Relaxed structures: Y2ZrRh3

In Y2ZrRh3, every Rh atom was replaced by Cu, Ag or Ir. Each began in the structure of Y2ZrRh3, and the atoms and the lattice relaxed within its symmetry.

Y2ZrRh3 (P-3m1), relaxed in LDA (VASP):
{"group": "P-3m1", "cell": {"a": 4.668, "c": 5.787}, "sites": [["Rh", "1b", 0, 0, 0.5], ["Rh", "2d", "1/3", "2/3", 0.8563], ["Y", "2d", "1/3", "2/3", 0.3364], ["Zr", "1a", 0, 0, 0]]}

Y2ZrRh3 (P-3m1), relaxed in N12 (VASP):
{"group": "P-3m1", "cell": {"a": 4.721, "c": 5.855}, "sites": [["Rh", "1b", 0, 0, 0.5], ["Rh", "2d", "1/3", "2/3", 0.8563], ["Y", "2d", "1/3", "2/3", 0.3359], ["Zr", "1a", 0, 0, 0]]}

Y2ZrCu3 (P-3m1), unstable to distortion according to a learned potential, relaxed in PBEsol (our DFT code):
{"group": "P-3m1", "cell": {"a": 4.731, "c": 5.848}, "sites": [["Cu", "1b", 0, 0, 0.5], ["Cu", "2d", "1/3", "2/3", 0.8571], ["Y", "2d", "1/3", "2/3", 0.3341], ["Zr", "1a", 0, 0, 0]]}

Y2ZrCu3 (P-3m1), unstable to distortion according to a learned potential, relaxed in N12 (VASP):
{"group": "P-3m1", "cell": {"a": 4.77, "c": 5.877}, "sites": [["Cu", "1b", 0, 0, 0.5], ["Cu", "2d", "1/3", "2/3", 0.8527], ["Y", "2d", "1/3", "2/3", 0.3319], ["Zr", "1a", 0, 0, 0]]}

Y2ZrCu3 (P-3m1), unstable to distortion according to a learned potential, relaxed in HSE06 (our DFT code):
{"group": "P-3m1", "cell": {"a": 4.819, "c": 5.94}, "sites": [["Cu", "1b", 0, 0, 0.5], ["Cu", "2d", "1/3", "2/3", 0.8551], ["Y", "2d", "1/3", "2/3", 0.3316], ["Zr", "1a", 0, 0, 0]]}

Y2ZrAg3 (P-3m1), relaxed in PBEsol (our DFT code):
{"group": "P-3m1", "cell": {"a": 4.969, "c": 6.099}, "sites": [["Ag", "1b", 0, 0, 0.5], ["Ag", "2d", "1/3", "2/3", 0.8418], ["Y", "2d", "1/3", "2/3", 0.3279], ["Zr", "1a", 0, 0, 0]]}

Y2ZrAg3 (P-3m1), relaxed in N12 (VASP):
{"group": "P-3m1", "cell": {"a": 4.999, "c": 6.133}, "sites": [["Ag", "1b", 0, 0, 0.5], ["Ag", "2d", "1/3", "2/3", 0.8418], ["Y", "2d", "1/3", "2/3", 0.3282], ["Zr", "1a", 0, 0, 0]]}

Y2ZrAg3 (P-3m1), relaxed in HSE06 (our DFT code):
{"group": "P-3m1", "cell": {"a": 5.052, "c": 6.205}, "sites": [["Ag", "1b", 0, 0, 0.5], ["Ag", "2d", "1/3", "2/3", 0.8437], ["Y", "2d", "1/3", "2/3", 0.3286], ["Zr", "1a", 0, 0, 0]]}

Y2ZrIr3 (P-3m1), relaxed in PBEsol (our DFT code):
{"group": "P-3m1", "cell": {"a": 4.716, "c": 5.847}, "sites": [["Ir", "1b", 0, 0, 0.5], ["Ir", "2d", "1/3", "2/3", 0.8574], ["Y", "2d", "1/3", "2/3", 0.338], ["Zr", "1a", 0, 0, 0]]}

Y2ZrIr3 (P-3m1), relaxed in LDA (VASP):
{"group": "P-3m1", "cell": {"a": 4.687, "c": 5.807}, "sites": [["Ir", "1b", 0, 0, 0.5], ["Ir", "2d", "1/3", "2/3", 0.8566], ["Y", "2d", "1/3", "2/3", 0.3383], ["Zr", "1a", 0, 0, 0]]}

Y2ZrIr3 (P-3m1), relaxed in N12 (VASP):
{"group": "P-3m1", "cell": {"a": 4.724, "c": 5.839}, "sites": [["Ir", "1b", 0, 0, 0.5], ["Ir", "2d", "1/3", "2/3", 0.8553], ["Y", "2d", "1/3", "2/3", 0.3377], ["Zr", "1a", 0, 0, 0]]}

Y2ZrIr3 (P-3m1), relaxed in r2SCAN+SOC (our DFT code):
{"group": "P-3m1", "cell": {"a": 4.756, "c": 5.906}, "sites": [["Ir", "1b", 0, 0, 0.5], ["Ir", "2d", "1/3", "2/3", 0.8585], ["Y", "2d", "1/3", "2/3", 0.3378], ["Zr", "1a", 0, 0, 0]]}

Y2ZrIr3 (P-3m1), relaxed in HSE06 (our DFT code):
{"group": "P-3m1", "cell": {"a": 4.743, "c": 5.88}, "sites": [["Ir", "1b", 0, 0, 0.5], ["Ir", "2d", "1/3", "2/3", 0.8589], ["Y", "2d", "1/3", "2/3", 0.3377], ["Zr", "1a", 0, 0, 0]]}

Y2ZrAg3 (P-3m1), held on the lattice of Y2ZrRh3, relaxed in r2SCAN (our DFT code):
{"group": "P-3m1", "cell": {"a": 4.745, "c": 5.905}, "sites": [["Ag", "1b", 0, 0, 0.5], ["Ag", "2d", "1/3", "2/3", 0.8437], ["Y", "2d", "1/3", "2/3", 0.3333], ["Zr", "1a", 0, 0, 0]]}

Y2ZrAg3 (P-3m1), held on the lattice of Y2ZrRh3, relaxed in PBEsol (our DFT code):
{"group": "P-3m1", "cell": {"a": 4.704, "c": 5.839}, "sites": [["Ag", "1b", 0, 0, 0.5], ["Ag", "2d", "1/3", "2/3", 0.8425], ["Y", "2d", "1/3", "2/3", 0.3326], ["Zr", "1a", 0, 0, 0]]}

Y2ZrAg3 (P-3m1), held on the lattice of Y2ZrRh3, relaxed in N12 (VASP):
{"group": "P-3m1", "cell": {"a": 4.721, "c": 5.855}, "sites": [["Ag", "1b", 0, 0, 0.5], ["Ag", "2d", "1/3", "2/3", 0.841], ["Y", "2d", "1/3", "2/3", 0.332], ["Zr", "1a", 0, 0, 0]]}

Y2ZrAg3 (P-3m1), held on the lattice of Y2ZrRh3, relaxed in HSE06 (our DFT code):
{"group": "P-3m1", "cell": {"a": 4.73, "c": 5.899}, "sites": [["Ag", "1b", 0, 0, 0.5], ["Ag", "2d", "1/3", "2/3", 0.8449], ["Y", "2d", "1/3", "2/3", 0.3354], ["Zr", "1a", 0, 0, 0]]}
